Relaxed structures from a DFT study of P on Nb's site in LiNbO3 (R3c)

They can include metastable forms and reference structures, such as a clean host or a free molecule. Learned potentials proposed many of the starting structures, and made any amorphous part.

A periodic cell (Li16Nb15O48P), relaxed in r2SCAN:
80
Lattice="-5.1376 -8.8986 0 -10.2753 0 0 -5.1376 -2.9662 -9.2559" pbc="T T T"
Li -12.824 -7.412 -9.245
Li -10.246 -2.986 -9.232
Li -15.251 -2.979 -9
Nb -17.966 -10.321 -8.576
Nb -15.393 -5.967 -8.576
Nb -10.275 -5.923 -8.55
Nb -12.711 -10.395 -8.5
O -14.633 -4.486 -7.891
O -9.323 -10.338 -7.825
O -17.221 -8.789 -7.682
O -14.378 -7.356 -7.689
O -9.266 -7.281 -7.68
O -11.943 -6.138 -7.668
O -6.807 -6.087 -7.652
O -11.819 -2.811 -7.674
O -14.368 -10.618 -7.618
O -12.109 -8.867 -7.621
O -9.585 -4.41 -7.638
O -6.339 -2.799 -7.341
Li -15.364 -8.913 -6.938
Li -10.21 -8.889 -6.941
Li -7.664 -4.481 -6.869
Li -13.045 -4.25 -6.905
Nb -7.68 -7.417 -6.27
Nb -12.879 -7.382 -6.243
Nb -10.323 -2.961 -6.249
P -5.511 -2.877 -5.934
O -4.009 -3.035 -5.712
O -16.12 -10.305 -5.381
O -13.853 -8.756 -5.362
O -8.745 -8.768 -5.395
O -8.349 -5.861 -5.36
O -13.583 -5.836 -5.371
O -11.41 -4.285 -5.381
O -11.083 -10.451 -5.291
O -16.311 -7.568 -5.331
O -11.198 -7.603 -5.341
O -6.157 -4.159 -5.348
O -8.679 -3.164 -5.301
Li -2.721 -1.551 -4.758
Li -10.255 -5.933 -4.662
Li -5.179 -5.84 -4.659
Li -7.797 -1.469 -4.577
Nb -15.436 -8.887 -3.92
Nb -10.277 -8.875 -3.924
Nb -12.848 -4.556 -3.896
Nb -7.749 -4.449 -3.896
O -12.251 -2.908 -3.164
O -11.947 -9.092 -3.054
O -4.291 -4.626 -3.079
O -9.292 -1.353 -3.053
O -4.159 -1.349 -3.052
O -6.827 -9.068 -3.031
O -14.728 -7.365 -3.038
O -9.559 -7.371 -3.033
O -11.866 -5.843 -3.023
O -6.722 -5.809 -3.038
O -9.421 -4.661 -3.045
O -7.038 -2.925 -3.028
Li -12.843 -7.467 -2.281
Li -7.661 -7.432 -2.308
Li -10.298 -2.977 -2.323
Li -5.143 -2.962 -2.317
Nb -10.199 -5.967 -1.557
Nb -5.11 -5.937 -1.612
Nb -7.718 -1.499 -1.602
Nb -2.563 -1.504 -1.628
O -11.19 -7.338 -0.77
O -13.671 -6.066 -0.819
O -10.97 -4.453 -0.771
O -8.683 -2.923 -0.81
O -3.577 -2.86 -0.757
O -11.166 -1.76 -0.804
O -13.49 -8.833 -0.743
O -6.079 -7.33 -0.683
O -5.815 -4.426 -0.718
O -6.031 -1.675 -0.723
O -8.287 -8.901 -0.614
O -8.534 -6.173 -0.63
Li -2.555 -4.42 -0.004

A periodic cell (Li16Nb15O48P, charge +2), relaxed in r2SCAN:
80
Lattice="-5.1376 -8.8986 0 -10.2753 0 0 -5.1376 -2.9662 -9.2559" pbc="T T T"
Li -12.814 -7.37 -9.223
Li -7.739 -7.393 -9.217
Li -10.161 -3.067 -9.228
Li -15.31 -3.068 -9.134
Nb -17.78 -10.377 -8.623
Nb -12.837 -10.306 -8.565
Nb -15.399 -5.982 -8.578
Nb -10.276 -5.94 -8.554
O -14.67 -4.5 -7.917
O -14.39 -7.352 -7.669
O -9.268 -7.283 -7.663
O -11.96 -6.133 -7.677
O -6.83 -6.127 -7.677
O -14.445 -10.612 -7.635
O -9.32 -10.547 -7.555
O -17.234 -8.854 -7.641
O -12.135 -8.854 -7.613
O -9.62 -4.396 -7.641
O -11.89 -2.857 -7.58
O -6.577 -2.824 -7.421
Li -12.982 -4.435 -7.05
Li -7.751 -4.537 -6.998
Li -15.356 -8.909 -6.878
Li -10.24 -8.818 -6.905
O -4.162 -2.57 -6.385
Nb -7.664 -7.413 -6.256
Nb -12.87 -7.365 -6.236
Nb -10.287 -2.988 -6.189
P -5.766 -2.746 -6.094
O -11.228 -10.359 -5.356
O -16.079 -10.318 -5.354
O -8.754 -8.741 -5.386
O -8.278 -5.815 -5.369
O -13.529 -5.736 -5.384
O -13.852 -8.713 -5.333
O -16.298 -7.568 -5.321
O -11.196 -7.583 -5.331
O -11.302 -4.326 -5.286
O -5.944 -4.04 -5.321
O -8.603 -3.161 -5.31
Li -10.178 -5.965 -4.764
Li -5.121 -5.823 -4.652
Li -7.688 -10.257 -4.589
Li -12.975 -10.32 -4.515
Nb -15.414 -8.869 -3.902
Nb -10.28 -8.87 -3.904
Nb -7.725 -4.44 -3.885
Nb -12.764 -4.634 -3.814
O -12.229 -2.942 -3.156
O -6.833 -9.094 -3.063
O -4.152 -1.389 -3.119
O -11.935 -9.096 -3.019
O -14.717 -7.354 -2.999
O -9.552 -7.383 -3.006
O -6.683 -5.793 -3.045
O -9.399 -4.669 -3.025
O -4.208 -4.655 -3.022
O -7.019 -2.919 -3.02
O -9.267 -1.338 -3.045
O -11.866 -5.978 -2.923
Li -7.65 -7.452 -2.364
Li -12.896 -7.563 -2.298
Li -5.122 -2.989 -2.332
Li -10.292 -2.928 -2.341
Nb -5.133 -5.96 -1.571
Nb -10.21 -5.938 -1.589
Nb -7.709 -1.528 -1.58
Nb -2.576 -1.517 -1.633
O -11.014 -4.49 -0.764
O -8.704 -2.941 -0.819
O -11.178 -1.771 -0.822
O -8.302 -8.884 -0.654
O -13.47 -8.84 -0.709
O -6.087 -7.342 -0.659
O -8.532 -6.114 -0.666
O -5.821 -4.426 -0.71
O -3.586 -2.86 -0.747
O -6.025 -1.68 -0.709
O -11.129 -7.368 -0.646
O -13.756 -6.161 -0.61

A periodic cell (Li16Nb15O48P, charge +4), relaxed in r2SCAN:
80
Lattice="-5.1376 -8.8986 0 -10.2753 0 0 -5.1376 -2.9662 -9.2559" pbc="T T T"
Li -7.802 -7.506 -9.198
Li -12.804 -7.332 -9.197
Li -10.199 -3.067 -9.175
Nb -15.484 -6.111 -8.683
Nb -17.9 -10.441 -8.591
Nb -12.832 -10.314 -8.602
Nb -10.244 -5.977 -8.57
O -14.691 -4.348 -7.81
O -14.401 -7.294 -7.651
O -11.922 -6.222 -7.656
O -6.552 -2.973 -7.698
O -14.439 -10.647 -7.633
O -12.095 -8.952 -7.559
O -17.374 -8.89 -7.624
O -9.258 -7.278 -7.587
O -6.751 -6.047 -7.611
O -9.656 -4.438 -7.608
O -11.893 -2.875 -7.584
O -9.431 -10.777 -7.448
P -5.114 -3.132 -7.245
Li -12.765 -4.588 -7.072
Li -7.809 -4.481 -6.977
Li -15.395 -8.931 -6.917
Li -10.212 -8.974 -6.789
Nb -12.86 -7.428 -6.232
Nb -7.665 -7.426 -6.203
Nb -10.269 -2.958 -6.217
O -5.21 -3.598 -5.696
O -16.106 -10.333 -5.356
O -13.808 -8.819 -5.358
O -16.249 -7.59 -5.361
O -13.497 -5.825 -5.364
O -8.25 -5.777 -5.351
O -11.181 -7.61 -5.3
Li -10.226 -5.937 -5.296
O -11.336 -4.313 -5.327
O -8.569 -3.202 -5.331
O -10.913 -10.279 -5.194
O -8.679 -8.684 -5.247
O -4.893 -2.453 -4.816
Li -7.683 -1.545 -4.604
Li -7.687 -10.249 -4.489
Li -15.345 -5.973 -4.549
Nb -15.379 -8.907 -3.955
Nb -10.3 -8.743 -3.81
Nb -12.735 -4.651 -3.825
Nb -7.919 -4.445 -3.802
O -12.308 -2.932 -3.162
O -6.707 -5.731 -3.1
O -4.237 -4.684 -3.094
O -7.057 -2.895 -3.072
O -6.744 -9.137 -2.994
O -14.765 -7.385 -2.997
O -9.273 -1.324 -2.978
O -4.16 -1.222 -2.95
O -11.93 -9.008 -2.937
O -9.474 -7.248 -2.925
O -9.5 -4.544 -2.868
O -11.884 -5.946 -2.848
Li -5.133 -2.967 -2.563
Li -7.557 -7.449 -2.423
Li -10.388 -2.835 -2.404
Li -12.967 -7.509 -2.249
Nb -10.235 -6.018 -1.552
Nb -5.144 -5.885 -1.617
Nb -7.662 -1.528 -1.582
Nb -2.628 -1.525 -1.59
Li -15.433 -8.944 -1.058
O -6.182 -7.288 -0.786
O -11.166 -1.778 -0.817
O -13.514 -8.849 -0.701
O -5.854 -4.398 -0.718
O -8.677 -2.852 -0.68
O -3.558 -2.929 -0.711
O -6.016 -1.672 -0.68
O -8.345 -8.903 -0.635
O -11.205 -7.346 -0.571
O -13.809 -6.183 -0.634
O -8.595 -6.06 -0.572
O -11.046 -4.492 -0.641

A periodic cell (Li16Nb15O48P, charge -2), relaxed in r2SCAN:
80
Lattice="-5.1376 -8.8986 0 -10.2753 0 0 -5.1376 -2.9662 -9.2559" pbc="T T T"
Li -5.14 -2.986 -8.773
Nb -18.005 -10.352 -8.572
Nb -12.87 -10.419 -8.575
Nb -15.369 -5.951 -8.568
Nb -10.272 -5.937 -8.554
O -9.354 -10.343 -7.812
O -14.561 -4.538 -7.81
O -6.913 -2.936 -7.832
O -14.584 -10.549 -7.698
O -12.156 -8.867 -7.661
O -17.248 -8.802 -7.699
O -14.408 -7.376 -7.694
O -9.284 -7.289 -7.66
O -11.943 -6.127 -7.67
O -6.797 -6.104 -7.656
O -9.598 -4.402 -7.666
O -11.87 -2.844 -7.655
Li -15.413 -8.912 -6.97
Li -10.32 -8.981 -6.915
Li -7.628 -4.452 -6.931
Li -12.878 -4.401 -6.936
Nb -12.855 -7.447 -6.271
Nb -7.676 -7.421 -6.277
Nb -10.291 -2.95 -6.272
P -5.133 -2.972 -5.902
O -16.112 -10.323 -5.355
O -13.831 -8.809 -5.353
O -8.675 -8.775 -5.359
O -11.175 -7.668 -5.389
O -16.287 -7.591 -5.353
O -13.529 -5.897 -5.368
O -8.324 -5.849 -5.386
O -11.312 -4.304 -5.385
O -8.607 -3.14 -5.37
O -10.901 -10.494 -5.245
O -5.987 -4.19 -5.212
O -13.91 -3.101 -5.233
Li -10.273 -5.949 -4.625
Li -5.132 -5.897 -4.628
Li -7.666 -1.509 -4.637
Li -2.595 -1.507 -4.627
Nb -15.41 -8.902 -3.93
Nb -10.258 -8.946 -3.938
Nb -12.879 -4.439 -3.944
Nb -7.677 -4.426 -3.948
O -6.812 -9.078 -3.052
O -14.718 -7.367 -3.052
O -9.603 -7.348 -3.116
O -11.846 -5.807 -3.098
O -9.368 -4.627 -3.091
O -12.17 -2.903 -3.052
O -11.945 -9.084 -3.042
O -6.702 -5.811 -3.05
O -4.241 -4.648 -3.025
O -7.031 -2.899 -3.023
O -9.29 -1.372 -3.047
O -4.137 -1.367 -3.017
Li -12.816 -7.398 -2.316
Li -7.74 -7.406 -2.323
Li -10.272 -3.004 -2.315
Li -5.136 -2.979 -2.31
Nb -10.278 -5.94 -1.652
Nb -5.137 -5.963 -1.602
Nb -7.724 -1.481 -1.603
Nb -2.545 -1.474 -1.592
O -8.457 -8.821 -0.825
O -11.254 -7.313 -0.792
O -13.686 -6.08 -0.815
O -8.595 -6.108 -0.799
O -10.973 -4.394 -0.804
O -8.679 -2.911 -0.802
O -13.527 -8.844 -0.725
O -6.133 -7.305 -0.735
O -5.81 -4.406 -0.728
O -3.551 -2.845 -0.723
O -11.16 -1.667 -0.727
O -6.039 -1.669 -0.721
Li -10.31 -8.885 -0.021
Li -7.699 -4.495 -0.019
Li -12.811 -4.444 -0.028

A periodic cell (Li16Nb15O48P, charge -1, atomic moments summing to 0.7 μB), relaxed in r2SCAN:
80
Lattice="-5.1376 -8.8986 0 -10.2753 0 0 -5.1376 -2.9662 -9.2559" pbc="T T T"
Li -5.14 -2.979 -8.889
Nb -18.014 -10.375 -8.555
Nb -12.839 -10.419 -8.552
Nb -15.381 -5.92 -8.554
Nb -10.271 -5.936 -8.554
O -9.363 -10.447 -7.754
O -14.636 -4.472 -7.756
O -6.822 -2.895 -7.762
O -14.557 -10.562 -7.689
O -12.152 -8.853 -7.665
O -17.273 -8.817 -7.688
O -14.407 -7.338 -7.683
O -9.288 -7.295 -7.664
O -11.943 -6.121 -7.672
O -6.806 -6.109 -7.663
O -9.59 -4.404 -7.67
O -11.858 -2.851 -7.661
Li -15.413 -8.908 -6.98
Li -10.297 -8.977 -6.934
Li -12.887 -4.411 -6.947
Li -7.639 -4.44 -6.944
Nb -12.86 -7.445 -6.276
Nb -7.674 -7.423 -6.28
Nb -10.287 -2.944 -6.277
P -5.133 -2.971 -5.795
O -16.107 -10.323 -5.363
O -13.833 -8.801 -5.359
O -8.693 -8.773 -5.365
O -11.174 -7.672 -5.377
O -16.294 -7.594 -5.356
O -13.519 -5.888 -5.37
O -8.322 -5.849 -5.381
O -11.323 -4.296 -5.381
O -8.607 -3.152 -5.366
O -10.892 -10.53 -5.311
O -5.978 -4.176 -5.3
O -13.939 -3.1 -5.306
Li -10.274 -5.946 -4.644
Li -5.127 -5.904 -4.64
Li -7.678 -1.514 -4.646
Li -2.595 -1.497 -4.64
Nb -15.41 -8.902 -3.928
Nb -10.241 -8.886 -3.927
Nb -12.84 -4.487 -3.929
Nb -7.737 -4.438 -3.931
O -11.935 -9.106 -3.08
O -6.813 -9.081 -3.056
O -14.719 -7.366 -3.054
O -9.579 -7.349 -3.082
O -11.845 -5.828 -3.076
O -6.698 -5.794 -3.079
O -9.393 -4.626 -3.076
O -12.185 -2.912 -3.083
O -4.236 -4.638 -3.045
O -7.025 -2.917 -3.044
O -9.29 -1.372 -3.049
O -4.147 -1.363 -3.038
Li -12.824 -7.428 -2.305
Li -7.706 -7.402 -2.305
Li -10.29 -2.985 -2.304
Li -5.136 -2.977 -2.303
Nb -5.134 -5.95 -1.613
Nb -10.275 -5.937 -1.595
Nb -7.716 -1.486 -1.617
Nb -2.558 -1.477 -1.609
O -8.424 -8.833 -0.787
O -11.25 -7.318 -0.779
O -13.709 -6.097 -0.78
O -8.59 -6.098 -0.777
O -10.979 -4.4 -0.783
O -8.688 -2.885 -0.779
O -13.515 -8.846 -0.742
O -6.136 -7.294 -0.746
O -5.81 -4.402 -0.739
O -3.557 -2.846 -0.737
O -11.17 -1.675 -0.738
O -6.038 -1.671 -0.731
Li -10.296 -8.894 -0.013
Li -7.697 -4.477 -0.012
Li -12.822 -4.446 -0.017

A periodic cell (Li16Nb15O48P, charge +1, atomic moments summing to 0.9 μB), relaxed in r2SCAN:
80
Lattice="-5.1376 -8.8986 0 -10.2753 0 0 -5.1376 -2.9662 -9.2559" pbc="T T T"
Li -12.82 -7.389 -9.237
Li -7.717 -7.395 -9.237
Li -10.218 -3.018 -9.232
Li -15.294 -3.021 -9.059
Nb -17.88 -10.364 -8.569
Nb -15.395 -5.972 -8.582
Nb -12.774 -10.349 -8.533
Nb -10.275 -5.928 -8.547
O -14.656 -4.492 -7.928
O -9.369 -10.375 -7.765
O -17.219 -8.836 -7.659
O -14.385 -7.353 -7.683
O -9.266 -7.284 -7.671
O -11.953 -6.122 -7.668
O -6.82 -6.113 -7.667
O -14.41 -10.618 -7.628
O -12.132 -8.854 -7.617
O -9.589 -4.406 -7.631
O -11.84 -2.841 -7.648
O -6.456 -2.805 -7.395
Li -13.035 -4.346 -6.962
Li -15.355 -8.91 -6.906
Li -10.238 -8.843 -6.904
Li -7.687 -4.505 -6.92
Nb -7.673 -7.41 -6.259
Nb -12.876 -7.366 -6.241
Nb -10.29 -2.975 -6.211
P -5.612 -2.808 -6.033
O -4.056 -2.844 -6.012
O -16.099 -10.314 -5.371
O -8.748 -8.748 -5.387
O -13.562 -5.776 -5.381
O -8.315 -5.837 -5.362
O -11.154 -10.397 -5.337
O -13.853 -8.733 -5.35
O -16.304 -7.567 -5.326
O -11.201 -7.59 -5.335
O -11.366 -4.301 -5.342
O -6.084 -4.107 -5.339
O -8.642 -3.157 -5.293
Li -7.765 -10.342 -4.652
Li -10.206 -5.955 -4.697
Li -5.149 -5.821 -4.661
Li -12.946 -10.342 -4.55
Nb -15.421 -8.879 -3.911
Nb -10.283 -8.882 -3.918
Nb -12.794 -4.6 -3.853
Nb -7.728 -4.443 -3.884
O -12.239 -2.929 -3.161
O -6.834 -9.09 -3.06
O -4.247 -4.638 -3.062
O -4.157 -1.373 -3.089
O -9.277 -1.349 -3.051
O -11.944 -9.095 -3.033
O -14.716 -7.365 -3.014
O -9.563 -7.382 -3.016
O -11.859 -5.917 -2.975
O -6.696 -5.807 -3.042
O -9.406 -4.669 -3.038
O -7.02 -2.922 -3.018
Li -7.662 -7.449 -2.351
Li -12.863 -7.516 -2.257
Li -10.285 -2.961 -2.328
Li -5.128 -2.976 -2.322
Nb -10.211 -5.966 -1.566
Nb -5.122 -5.948 -1.595
Nb -7.715 -1.516 -1.585
Nb -2.571 -1.511 -1.632
O -10.99 -4.467 -0.773
O -8.693 -2.94 -0.822
O -3.584 -2.86 -0.753
O -11.175 -1.768 -0.822
O -13.479 -8.839 -0.719
O -11.186 -7.344 -0.707
O -6.082 -7.333 -0.676
O -13.706 -6.116 -0.717
O -5.815 -4.428 -0.71
O -6.027 -1.677 -0.713
O -8.296 -8.889 -0.64
O -8.535 -6.147 -0.645

A periodic cell (Li16Nb15O48P, charge +3, atomic moments summing to 0.8 μB), relaxed in r2SCAN:
80
Lattice="-5.1376 -8.8986 0 -10.2753 0 0 -5.1376 -2.9662 -9.2559" pbc="T T T"
Li -7.78 -7.428 -9.225
Li -12.791 -7.35 -9.213
Li -10.162 -3.054 -9.209
Nb -17.786 -10.36 -8.619
Nb -12.852 -10.299 -8.57
Nb -15.464 -6.098 -8.607
Nb -10.259 -5.941 -8.551
O -14.45 -4.507 -8.098
O -17.254 -8.816 -7.656
O -14.418 -7.357 -7.658
O -11.942 -6.166 -7.674
O -14.454 -10.604 -7.629
O -9.323 -10.613 -7.57
O -12.142 -8.86 -7.611
O -9.243 -7.275 -7.648
O -6.78 -6.058 -7.613
O -9.634 -4.393 -7.633
O -11.883 -2.833 -7.586
O -6.619 -2.833 -7.434
Li -12.835 -4.491 -7.044
Li -7.798 -4.515 -6.953
Li -10.251 -8.842 -6.909
Li -15.375 -8.919 -6.85
O -4.229 -2.723 -6.521
Nb -12.854 -7.376 -6.219
Nb -7.69 -7.432 -6.212
Nb -10.29 -2.968 -6.185
P -5.809 -2.773 -6.118
O -11.182 -10.377 -5.369
O -8.743 -8.787 -5.369
O -13.526 -5.751 -5.393
O -16.083 -10.308 -5.345
O -13.85 -8.72 -5.327
O -16.309 -7.575 -5.318
O -11.185 -7.601 -5.325
O -8.306 -5.834 -5.348
O -11.333 -4.309 -5.306
O -5.988 -4.063 -5.341
O -8.612 -3.163 -5.301
Li -10.206 -5.942 -4.776
Li -5.119 -5.84 -4.639
Li -12.963 -10.327 -4.523
Li -7.647 -10.262 -4.531
Nb -15.406 -8.866 -3.89
Nb -10.267 -8.89 -3.902
Nb -7.728 -4.435 -3.873
Nb -12.773 -4.616 -3.819
O -12.231 -2.936 -3.142
O -4.159 -1.394 -3.095
O -11.937 -9.102 -3.036
O -6.825 -9.102 -3.047
O -9.555 -7.391 -2.991
O -14.719 -7.344 -2.999
O -6.692 -5.789 -3.044
O -9.399 -4.648 -2.998
O -4.221 -4.65 -3.042
O -7.038 -2.918 -2.993
O -9.272 -1.33 -3.021
O -11.86 -5.949 -2.92
Li -7.638 -7.459 -2.352
Li -10.302 -2.895 -2.36
Li -12.893 -7.53 -2.323
Li -5.126 -2.998 -2.331
Nb -10.194 -5.962 -1.617
Nb -5.139 -5.95 -1.575
Nb -7.681 -1.472 -1.582
Nb -2.577 -1.509 -1.613
O -13.453 -8.783 -0.753
O -11.189 -1.758 -0.785
O -8.318 -8.872 -0.659
O -6.102 -7.332 -0.667
O -8.545 -6.096 -0.664
O -10.993 -4.468 -0.736
O -5.815 -4.409 -0.717
O -8.705 -2.863 -0.729
O -3.576 -2.867 -0.731
O -6.022 -1.66 -0.694
O -11.132 -7.338 -0.645
O -13.77 -6.146 -0.607
Li -10.186 -0.086 -0.008

A periodic cell (Li16Nb15O48P, charge +3, atomic moments summing to 0.9 μB), relaxed in r2SCAN:
80
Lattice="-5.1376 -8.8986 0 -10.2753 0 0 -5.1376 -2.9662 -9.2559" pbc="T T T"
Li -7.76 -7.446 -9.224
Li -12.79 -7.333 -9.213
Li -10.2 -3.04 -9.234
Nb -15.472 -6.091 -8.667
Nb -17.959 -10.356 -8.552
Nb -12.83 -10.315 -8.555
Nb -10.261 -5.955 -8.578
O -9.447 -10.409 -7.915
O -17.258 -8.805 -7.679
O -9.24 -7.265 -7.667
O -11.937 -6.179 -7.674
O -6.79 -6.066 -7.653
O -9.699 -4.379 -7.664
O -14.46 -10.594 -7.644
O -12.122 -8.898 -7.571
O -14.397 -7.246 -7.635
O -11.96 -2.83 -7.568
O -14.818 -4.281 -7.468
O -6.683 -2.977 -7.488
Li -10.211 -8.873 -6.986
Li -12.82 -4.531 -7.033
Li -15.38 -8.894 -6.892
Li -7.963 -4.596 -6.907
P -5.585 -3.57 -6.628
Nb -12.817 -7.384 -6.195
Nb -7.664 -7.44 -6.23
Nb -10.318 -2.944 -6.225
O -4.762 -2.354 -5.846
O -6.11 -4.394 -5.488
O -16.084 -10.293 -5.356
O -13.811 -8.765 -5.355
O -8.694 -8.787 -5.355
O -8.377 -5.884 -5.359
O -10.894 -10.412 -5.314
O -16.285 -7.585 -5.337
O -11.148 -7.604 -5.304
O -13.491 -5.791 -5.346
O -11.389 -4.274 -5.325
O -8.654 -3.211 -5.34
Li -10.238 -5.907 -4.78
Li -15.388 -5.917 -4.604
Li -7.772 -1.545 -4.595
Li -7.611 -10.247 -4.497
Nb -15.36 -8.882 -3.913
Nb -10.18 -8.849 -3.874
Nb -7.755 -4.473 -3.902
Nb -12.741 -4.606 -3.79
O -11.879 -9.116 -3.098
O -6.684 -5.801 -3.063
O -4.234 -4.606 -3.101
O -12.18 -2.934 -3.084
O -7.021 -2.927 -3.078
O -9.235 -1.361 -3.051
O -6.761 -9.108 -3.029
O -14.7 -7.341 -3.038
O -9.384 -4.629 -2.986
O -4.081 -1.355 -3.046
O -9.467 -7.344 -2.947
O -11.81 -5.934 -2.931
Li -5.116 -2.96 -2.384
Li -10.267 -2.921 -2.412
Li -12.863 -7.509 -2.282
Li -7.555 -7.454 -2.331
Nb -10.188 -6.023 -1.576
Nb -5.119 -5.921 -1.617
Nb -7.659 -1.495 -1.624
Nb -2.526 -1.493 -1.577
O -13.423 -8.814 -0.781
O -13.695 -6.098 -0.776
O -5.986 -1.68 -0.755
O -8.319 -8.862 -0.666
O -11.157 -7.324 -0.662
O -6.129 -7.286 -0.725
O -10.96 -4.43 -0.703
O -5.81 -4.394 -0.738
O -3.519 -2.854 -0.711
O -11.111 -1.66 -0.708
O -8.547 -6.072 -0.59
O -8.67 -2.78 -0.638
Li -15.295 -8.843 -0.141

A periodic cell (Li16Nb15O48P, charge +2), relaxed in r2SCAN:
80
Lattice="-5.1376 -8.8986 0 -10.2753 0 0 -5.1376 -2.9662 -9.2559" pbc="T T T"
Li -10.21 -3.055 -9.253
Li -7.903 -7.491 -9.248
Li -12.802 -7.396 -9.202
Nb -15.583 -6.242 -8.832
Nb -17.811 -10.407 -8.652
Nb -12.884 -10.396 -8.535
Nb -10.277 -5.928 -8.54
O -9.419 -10.655 -7.773
O -14.641 -10.541 -7.705
O -17.315 -8.858 -7.688
O -12.197 -8.815 -7.653
O -9.28 -7.3 -7.665
O -14.451 -7.218 -7.667
O -11.956 -6.101 -7.662
O -6.783 -6.095 -7.656
O -9.617 -4.385 -7.662
O -6.972 -2.872 -7.735
O -11.925 -2.882 -7.627
O -4.55 -3.144 -7.289
Li -7.647 -4.449 -6.97
Li -10.336 -8.984 -6.943
Li -15.41 -8.897 -6.893
Li -12.704 -4.477 -6.825
Nb -12.845 -7.413 -6.252
Nb -10.238 -2.928 -6.25
Nb -7.696 -7.422 -6.248
P -4.997 -2.987 -5.703
O -10.827 -10.544 -5.424
O -13.848 -8.767 -5.371
O -8.693 -8.789 -5.371
O -11.172 -7.674 -5.362
O -16.307 -7.605 -5.359
O -13.502 -5.811 -5.393
O -8.318 -5.83 -5.383
O -5.873 -4.19 -5.395
O -16.093 -10.325 -5.345
O -11.306 -4.269 -5.343
O -8.581 -3.15 -5.342
O -13.878 -3.03 -5.083
Li -10.293 -5.923 -4.814
Li -7.692 -1.496 -4.665
Li -17.927 -10.357 -4.572
Li -15.365 -5.938 -4.642
Nb -15.392 -8.894 -3.929
Nb -10.234 -8.944 -3.949
Nb -12.808 -4.486 -3.861
Nb -7.726 -4.449 -3.923
O -11.917 -9.136 -3.101
O -9.511 -7.39 -3.068
O -11.837 -5.894 -3.061
O -6.692 -5.802 -3.098
O -9.246 -1.367 -3.067
O -6.786 -9.13 -3.036
O -14.734 -7.361 -3.039
O -4.204 -4.668 -2.983
O -9.388 -4.626 -3.036
O -12.134 -2.942 -2.98
O -7.008 -2.938 -3.037
O -4.142 -1.358 -3.01
Li -10.255 -2.93 -2.617
Li -12.881 -7.485 -2.385
Li -7.6 -7.48 -2.332
Li -5.118 -2.99 -2.246
Nb -10.193 -6.084 -1.741
Nb -5.168 -5.935 -1.606
Nb -7.707 -1.505 -1.612
Nb -2.558 -1.47 -1.575
O -13.518 -8.859 -0.755
O -8.428 -8.811 -0.807
O -11.225 -7.393 -0.766
O -6.216 -7.277 -0.762
O -13.8 -6.19 -0.657
O -8.647 -6.007 -0.745
O -11.124 -4.55 -0.749
O -5.819 -4.391 -0.72
O -8.746 -2.815 -0.662
O -3.562 -2.839 -0.713
O -6.039 -1.679 -0.727
O -11.162 -1.646 -0.617
Li -5.223 -8.825 -0.025

A periodic cell (Li16Nb15O48P, charge +1, atomic moments summing to 0.9 μB), relaxed in r2SCAN:
80
Lattice="-5.1376 -8.8986 0 -10.2753 0 0 -5.1376 -2.9662 -9.2559" pbc="T T T"
Li -10.398 -11.816 -9.236
Li -7.753 -7.428 -9.232
Li -10.291 -2.969 -9.243
Nb -12.873 -10.404 -8.57
Nb -10.283 -5.928 -8.553
Nb -18.013 -10.441 -8.54
Nb -15.437 -5.857 -8.511
O -6.77 -2.843 -7.82
O -14.576 -10.565 -7.688
O -17.378 -8.887 -7.65
O -12.182 -8.841 -7.69
O -9.307 -7.302 -7.656
O -11.953 -6.121 -7.663
O -6.826 -6.108 -7.653
O -9.594 -4.394 -7.675
O -11.869 -2.872 -7.67
O -14.458 -7.232 -7.649
O -9.426 -10.805 -7.475
O -14.831 -4.279 -7.442
Li -10.308 -8.955 -6.973
Li -7.636 -4.34 -6.952
Li -15.447 -8.909 -6.935
Li -12.803 -4.483 -6.879
Nb -12.861 -7.461 -6.262
Nb -10.265 -2.958 -6.25
P -4.823 -3.011 -6.286
Nb -7.725 -7.417 -6.241
O -5.895 -3.99 -5.539
O -13.762 -3.168 -5.46
O -5.632 -1.8 -5.535
O -16.106 -10.342 -5.361
O -13.856 -8.813 -5.378
O -8.725 -8.788 -5.35
O -11.177 -7.729 -5.372
O -16.324 -7.603 -5.374
O -8.342 -5.838 -5.356
O -11.27 -4.33 -5.368
O -8.57 -3.154 -5.374
O -13.494 -5.912 -5.347
Li -10.332 -5.967 -4.657
Li -12.863 -1.515 -4.654
Li -7.64 -1.527 -4.701
Li -15.382 -5.93 -4.608
Nb -15.422 -8.91 -3.922
Nb -10.225 -8.884 -3.911
Nb -12.847 -4.455 -3.943
Nb -7.797 -4.417 -3.906
O -11.949 -9.144 -3.117
O -6.829 -9.085 -3.055
O -14.738 -7.362 -3.055
O -6.692 -5.762 -3.143
O -4.239 -4.639 -3.059
O -12.181 -2.91 -3.069
O -4.156 -1.4 -3.057
O -9.623 -7.37 -3.018
O -11.852 -5.804 -3.032
O -9.409 -4.603 -3.003
O -7.045 -2.916 -3.032
O -9.311 -1.371 -3.028
Li -12.862 -7.443 -2.375
Li -7.7 -7.394 -2.309
Li -5.15 -2.985 -2.348
Li -10.322 -2.919 -2.271
Nb -5.168 -5.918 -1.627
Nb -7.718 -1.475 -1.619
Nb -2.602 -1.477 -1.615
Nb -10.34 -5.908 -1.544
O -8.45 -8.835 -0.786
O -6.205 -7.267 -0.803
O -8.65 -6.075 -0.763
O -5.841 -4.376 -0.752
O -13.569 -8.835 -0.726
O -11.33 -7.299 -0.684
O -10.981 -4.373 -0.651
O -3.57 -2.852 -0.733
O -8.726 -2.791 -0.663
O -11.188 -1.66 -0.707
O -6.059 -1.649 -0.722
O -13.825 -6.146 -0.642
Li -7.728 -4.435 -0.001
